Relaxed structures: GaTe

The amount of Si in GaTe was varied, by putting it in place of one Te atom in cells of 32 and 8 atoms. In each cell the atoms and the lattice relaxed.

GaTe (P63/mmc), relaxed in LDA (Quantum ESPRESSO):
{"group": "P6_3/mmc", "cell": {"a": 4.019, "c": 16.432}, "sites": [["Ga", "4f", "1/3", "2/3", 0.177], ["Te", "4f", "1/3", "2/3", 0.5999]]}

Si substituting for Te in GaTe (P63/mmc), 6.25% Si, relaxed in r2SCAN+D3(BJ) (our DFT code):
{"group": "P3m1", "cell": {"a": 8.148, "c": 16.677}, "sites": [["Ga", "1a", 0, 0, 0.1782], ["Ga", "1a", 0, 0, 0.3233], ["Ga", "1c", "2/3", "1/3", 0.6744], ["Ga", "1c", "2/3", "1/3", 0.8199], ["Ga", "3d", 0.0004, 0.5002, 0.3254], ["Ga", "3d", 0.0006, 0.5003, 0.1797], ["Ga", "3d", 0.1605, 0.321, 0.6696], ["Ga", "3d", 0.1647, 0.3294, 0.8176], ["Si", "1a", 0, 0, 0.6299], ["Te", "1a", 0, 0, 0.8961], ["Te", "1c", "2/3", "1/3", 0.1048], ["Te", "1c", "2/3", "1/3", 0.3996], ["Te", "3d", 0.0011, 0.5006, 0.602], ["Te", "3d", 0.0012, 0.5006, 0.8927], ["Te", "3d", 0.1655, 0.3309, 0.4002], ["Te", "3d", 0.1671, 0.3342, 0.1041]]}

Si substituting for Te in GaTe (P63/mmc), 6.25% Si, relaxed in rVV10 (our DFT code):
{"group": "P3m1", "cell": {"a": 8.327, "c": 16.644}, "sites": [["Ga", "1a", 0, 0, 0.1762], ["Ga", "1a", 0, 0, 0.3248], ["Ga", "1c", "2/3", "1/3", 0.6736], ["Ga", "1c", "2/3", "1/3", 0.8225], ["Ga", "3d", 0.0004, 0.5002, 0.327], ["Ga", "3d", 0.0007, 0.5003, 0.1779], ["Ga", "3d", 0.1581, 0.3161, 0.6676], ["Ga", "3d", 0.1645, 0.329, 0.8194], ["Si", "1a", 0, 0, 0.6212], ["Te", "1a", 0, 0, 0.9002], ["Te", "1c", "2/3", "1/3", 0.1011], ["Te", "1c", "2/3", "1/3", 0.4029], ["Te", "3d", 0.0014, 0.5007, 0.5998], ["Te", "3d", 0.0014, 0.5007, 0.8967], ["Te", "3d", 0.1652, 0.3305, 0.4038], ["Te", "3d", 0.1671, 0.3342, 0.1003]]}

Si substituting for Te in GaTe (P63/mmc), 6.25% Si, relaxed in r2SCAN+rVV10 (our DFT code):
{"group": "P3m1", "cell": {"a": 8.148, "c": 16.661}, "sites": [["Ga", "1a", 0, 0, 0.178], ["Ga", "1a", 0, 0, 0.3234], ["Ga", "1c", "2/3", "1/3", 0.6744], ["Ga", "1c", "2/3", "1/3", 0.82], ["Ga", "3d", 0.0004, 0.5002, 0.3255], ["Ga", "3d", 0.0007, 0.5003, 0.1796], ["Ga", "3d", 0.1604, 0.3209, 0.6696], ["Ga", "3d", 0.1647, 0.3294, 0.8177], ["Si", "1a", 0, 0, 0.6293], ["Te", "1a", 0, 0, 0.8965], ["Te", "1c", "2/3", "1/3", 0.1045], ["Te", "1c", "2/3", "1/3", 0.3999], ["Te", "3d", 0.0011, 0.5006, 0.6017], ["Te", "3d", 0.0012, 0.5006, 0.8931], ["Te", "3d", 0.1654, 0.3308, 0.4006], ["Te", "3d", 0.1671, 0.3342, 0.1037]]}

Si substituting for Te in GaTe (P63/mmc), 6.25% Si, relaxed in HSE06+D3(BJ) (our DFT code):
{"group": "P3m1", "cell": {"a": 8.067, "c": 16.126}, "sites": [["Ga", "1a", 0, 0, 0.1751], ["Ga", "1a", 0, 0, 0.3248], ["Ga", "1c", "2/3", "1/3", 0.6726], ["Ga", "1c", "2/3", "1/3", 0.8226], ["Ga", "3d", 0.0012, 0.5006, 0.1779], ["Ga", "3d", 0.0013, 0.5006, 0.3284], ["Ga", "3d", 0.1609, 0.3218, 0.6669], ["Ga", "3d", 0.1646, 0.3292, 0.8193], ["Si", "1a", 0, 0, 0.6232], ["Te", "1a", 0, 0, 0.9008], ["Te", "1c", "2/3", "1/3", 0.1006], ["Te", "1c", "2/3", "1/3", 0.4043], ["Te", "3d", 0.0009, 0.5005, 0.5974], ["Te", "3d", 0.0019, 0.501, 0.8973], ["Te", "3d", 0.1645, 0.3289, 0.4059], ["Te", "3d", 0.1675, 0.3349, 0.099]]}

Si substituting for Te in GaTe (P63/mmc), 6.25% Si, relaxed in LDA (CP2K):
{"group": "P3m1", "cell": {"a": 8.082, "c": 16.32}, "sites": [["Ga", "1a", 0, 0, 0.1771], ["Ga", "1a", 0, 0, 0.3243], ["Ga", "1c", "2/3", "1/3", 0.6737], ["Ga", "1c", "2/3", "1/3", 0.8213], ["Ga", "3d", 0.0005, 0.5002, 0.3264], ["Ga", "3d", 0.0007, 0.5003, 0.1787], ["Ga", "3d", 0.1596, 0.3191, 0.6686], ["Ga", "3d", 0.1648, 0.3295, 0.8184], ["Si", "1a", 0, 0, 0.6248], ["Te", "1a", 0, 0, 0.8988], ["Te", "1c", "2/3", "1/3", 0.1017], ["Te", "1c", "2/3", "1/3", 0.4028], ["Te", "3d", 0.0014, 0.5007, 0.5996], ["Te", "3d", 0.0014, 0.5007, 0.8958], ["Te", "3d", 0.1653, 0.3306, 0.4035], ["Te", "3d", 0.1671, 0.3343, 0.1009]]}

Si substituting for Te in GaTe (P63/mmc), 25% Si, relaxed in r2SCAN+D3(BJ) (our DFT code):
8
Lattice="4.0951 0 0 -2.0475 3.5464 0 0 0 15.332" pbc="T T T"
Te 1.519 2.671 1.602
Ga 1.519 0.307 2.828
Ga 1.519 0.307 5.257
Te 1.519 2.671 6.509
Ga 1.519 2.671 9.564
Si 1.519 0.307 9.856
Ga 1.519 0.307 12.256
Te -0.528 1.489 13.526

Si substituting for Te in GaTe (P63/mmc), 25% Si, relaxed in rVV10 (our DFT code):
8
Lattice="4.1845 0 0 -2.0922 3.6238 0 0 0 15.4002" pbc="T T T"
Te 1.553 2.729 1.505
Ga 1.553 0.313 2.756
Ga 1.553 0.313 5.243
Te 1.553 2.729 6.527
Ga 1.553 2.729 9.627
Si 1.553 0.313 9.939
Ga 1.553 0.313 12.385
Te -0.54 1.521 13.689

Si substituting for Te in GaTe (P63/mmc), 25% Si, relaxed in LDA (Quantum ESPRESSO):
8
Lattice="4.0622 0 0 -2.0311 3.518 0 0 0 14.7754" pbc="T T T"
Te 1.507 2.65 1.404
Ga 1.507 0.304 2.63
Ga 1.507 0.304 5.039
Te 1.507 2.65 6.294
Ga 1.507 2.65 9.205
Si 1.507 0.304 9.522
Ga 1.507 0.304 11.901
Te -0.524 1.477 13.173

Si substituting for Te in GaTe (P63/mmc), 25% Si, relaxed in r2SCAN+rVV10 (our DFT code):
8
Lattice="4.098 0 0 -2.049 3.549 0 0 0 15.3168" pbc="T T T"
Te 1.52 2.673 1.589
Ga 1.52 0.307 2.816
Ga 1.52 0.307 5.247
Te 1.52 2.673 6.501
Ga 1.52 2.673 9.561
Si 1.52 0.307 9.849
Ga 1.52 0.307 12.251
Te -0.529 1.49 13.523

Si substituting for Te in GaTe (P63/mmc), 25% Si, relaxed in HSE06+D3(BJ) (our DFT code):
8
Lattice="4.0693 0 0 -2.0347 3.5242 0 0 0 14.8843" pbc="T T T"
Te 1.51 2.654 1.444
Ga 1.51 0.305 2.659
Ga 1.51 0.305 5.086
Te 1.51 2.654 6.331
Ga 1.51 2.654 9.278
Si 1.51 0.305 9.588
Ga 1.51 0.305 11.979
Te -0.525 1.479 13.24
